Relaxed structures: TaMoCN

Films of TaMoCN with (11-20) faces were cut to different thicknesses. Each has the bulk's composition, and bare surfaces. The in-plane lattice was held at the bulk's, and all atoms relaxed.

TaMoCN (P3m1), relaxed in PBEsol (Quantum ESPRESSO):
{"group": "P3m1", "cell": {"a": 2.904, "c": 5.743}, "sites": [["C", "1a", 0, 0, 0.7438], ["Mo", "1c", "2/3", "1/3", 0.505], ["N", "1b", "1/3", "2/3", 0.2497], ["Ta", "1c", "2/3", "1/3", 0.0015]]}

The (11-20) surface of TaMoCN (P3m1), 4.4 Å film, relaxed in PBEsol (Quantum ESPRESSO):
12
Lattice="5.7434 0 0 0 5.0297 0 0 0 15.9038" pbc="T T F"
C 1.467 4.334 6.549
Ta 5.733 0.838 6.613
N 4.287 2.331 6.6
Mo 2.887 0.821 6.685
C 1.483 1.692 7.952
Ta 5.73 3.36 7.952
Mo 2.814 3.46 7.952
N 4.3 5.017 7.952
Mo 2.887 0.821 9.219
Ta 5.733 0.838 9.291
N 4.287 2.331 9.303
C 1.467 4.334 9.355

The (11-20) surface of TaMoCN (P3m1), 5.8 Å film, relaxed in PBEsol (Quantum ESPRESSO):
16
Lattice="5.7434 0 0 0 5.0297 0 0 0 17.3557" pbc="T T F"
Ta 5.729 0.842 6.623
N 4.272 2.355 6.637
C 1.469 4.355 6.603
Mo 2.876 0.839 6.837
Ta 5.736 3.354 7.829
C 1.412 1.692 7.919
Mo 2.839 3.358 7.858
N 4.383 5 7.885
C 1.412 4.207 9.437
Mo 2.839 0.843 9.498
Ta 5.736 0.84 9.527
N 4.383 2.485 9.47
Mo 2.876 3.354 10.519
Ta 5.729 3.357 10.732
N 4.272 4.87 10.718
C 1.469 1.84 10.753

The (11-20) surface of TaMoCN (P3m1), 7.3 Å film, relaxed in PBEsol (Quantum ESPRESSO):
20
Lattice="5.7434 0 0 0 5.0297 0 0 0 18.8076" pbc="T T F"
Ta 5.716 0.833 6.586
N 4.278 2.362 6.62
C 1.452 4.342 6.558
Mo 2.86 0.858 6.73
Mo 2.836 3.447 7.792
C 1.458 1.686 7.927
Ta 5.727 3.328 7.889
N 4.325 5.026 7.897
Mo 2.866 0.716 9.404
Ta 0.008 0.846 9.404
N 4.378 2.518 9.404
C 1.493 4.129 9.404
C 1.458 1.686 10.88
Ta 5.727 3.328 10.919
N 4.325 5.026 10.911
Mo 2.836 3.447 11.016
Mo 2.86 0.858 12.078
Ta 5.716 0.833 12.222
N 4.278 2.362 12.187
C 1.452 4.342 12.249

The (11-20) surface of TaMoCN (P3m1), 8.7 Å film, relaxed in PBEsol (Quantum ESPRESSO):
24
Lattice="5.7434 0 0 0 5.0297 0 0 0 20.2596" pbc="T T F"
Ta 5.722 0.846 6.583
C 1.458 4.345 6.589
N 4.279 2.361 6.654
Mo 2.876 0.832 6.766
Mo 2.841 3.396 7.841
Ta 5.735 3.356 7.849
C 1.435 1.692 7.905
N 4.353 5.013 7.881
Mo 2.843 0.818 9.411
Ta 5.74 0.835 9.439
N 4.313 2.517 9.441
C 1.479 4.169 9.424
N 4.313 0.002 10.818
C 1.479 1.654 10.836
Mo 2.843 3.333 10.849
Ta 5.74 3.35 10.82
Ta 5.735 0.841 12.411
Mo 2.841 0.881 12.419
N 4.353 2.498 12.378
C 1.435 4.206 12.355
Mo 2.876 3.347 13.494
N 4.279 4.875 13.606
C 1.458 1.83 13.67
Ta 5.722 3.361 13.677
